Relaxed structures: Pt3SSe5

Sheets with different numbers of layers were taken from layered Pt3SSe5, stacked as in the bulk. Each sheet stands free in vacuum, and its atoms and in-plane lattice relaxed.

Pt3SSe5 (Cm), relaxed in PBE+D3(BJ) (GPAW):
{"group": "Cm", "cell": {"a": 11.572, "b": 3.739, "c": 8.076, "beta": 92.7}, "sites": [["Pt", "2a", 0.1685, 0.5, 0.3367], ["Pt", "2a", 0.3308, 0, 0.664], ["Pt", "2a", 0.4976, 0.5, 0.0026], ["S", "2a", 0.1961, 0.5, 0.6349], ["Se", "2a", 0.0219, 0, 0.316], ["Se", "2a", 0.1434, 0.5, 0.0259], ["Se", "2a", 0.3142, 0, 0.3521], ["Se", "2a", 0.3516, 0, 0.977], ["Se", "2a", 0.4759, 0.5, 0.6908]]}
